Relaxed structures: Ti4Si3Ge

The amount of Sc in Ti4Si3Ge was varied, by putting it in place of one Ti atom (site 1 of 2) in cells of 32, 16 and 8 atoms. In each cell the atoms and the lattice relaxed.

Sc substituting for Ti (site 1 of 2) in Ti4Si3Ge (Cmmm), 6.25% Sc, relaxed in LDA (Quantum ESPRESSO):
{"group": "Fmm2", "cell": {"a": 7.529, "b": 14.549, "c": 16.618}, "sites": [["Ge", "8b", 0.25, 0.25, 0.0008], ["Ge", "8d", 0.2484, 0, 0.2518], ["Sc", "4a", 0, 0, 0.626], ["Si", "8b", 0.25, 0.25, 0.2491], ["Si", "8d", 0.249, 0, 0.9967], ["Si", "16e", 0.2458, 0.1276, 0.1258], ["Si", "16e", 0.2499, 0.1251, 0.375], ["Ti", "4a", 0, 0, 0.1259], ["Ti", "4a", 0, 0, 0.3732], ["Ti", "4a", 0, 0, 0.8745], ["Ti", "8c", 0, 0.1216, 0.9998], ["Ti", "8c", 0, 0.1229, 0.4976], ["Ti", "8c", 0, 0.1298, 0.2505], ["Ti", "8c", 0, 0.1306, 0.7522], ["Ti", "8c", 0, 0.2485, 0.6241], ["Ti", "8c", 0, 0.2499, 0.876]]}

Sc substituting for Ti (site 1 of 2) in Ti4Si3Ge (Cmmm), 12.5% Sc, relaxed in LDA (Quantum ESPRESSO):
16
Lattice="-3.6586 -4.1712 -3.7694 -3.6586 4.1712 -3.7694 3.6586 -4.1712 -3.7694" pbc="T T T"
Ti -1.855 -4.193 -7.539
Sc -3.659 -2.064 -7.539
Ge 0 -4.126 -5.651
Ge -3.659 0.045 -5.657
Si -1.792 -2.072 -5.634
Si 1.792 -2.072 -5.634
Si 0 -0.074 -5.645
Ti -1.924 -4.147 -3.769
Ti 1.924 -4.147 -3.769
Ti -3.659 -2.066 -3.769
Ti 0 -2.11 -3.769
Ti -1.804 -0.022 -3.769
Ti -3.659 2.07 -3.769
Si -1.792 -2.072 -1.905
Si 1.792 -2.072 -1.905
Si 0 -0.074 -1.894

Sc substituting for Ti (site 1 of 2) in Ti4Si3Ge (Cmmm), 25% Sc, relaxed in LDA (Quantum ESPRESSO):
8
Lattice="0 0 -3.7583 -3.7686 -4.1527 0 -3.7686 4.1527 0" pbc="T T T"
Ge -3.769 0.085 -1.879
Si -5.565 2.102 -1.879
Si -1.973 2.102 -1.879
Si -3.769 4.02 -1.879
Sc -3.769 -2.038 0
Ti -5.734 -0.001 0
Ti -1.803 -0.001 0
Ti -3.769 2.037 0
